Relaxed structures: Pb2TiSnO6

In Pb2TiSnO6, every Ti atom was replaced by Zr or Nb. Each began in the structure of Pb2TiSnO6, and the atoms and the lattice relaxed within its symmetry.

Pb2ZrSnO6 (I4mm), held on the lattice of Pb2TiSnO6, relaxed in PBEsol (VASP):
{"group": "I4mm", "cell": {"a": 5.657, "c": 8.085}, "sites": [["O", "2a", 0, 0, 0.0178], ["O", "2a", 0, 0, 0.5207], ["O", "8c", 0.2485, 0.2485, 0.7499], ["Pb", "4b", 0, 0.5, 0.05], ["Sn", "2a", 0, 0, 0.775], ["Zr", "2a", 0, 0, 0.2773]]}
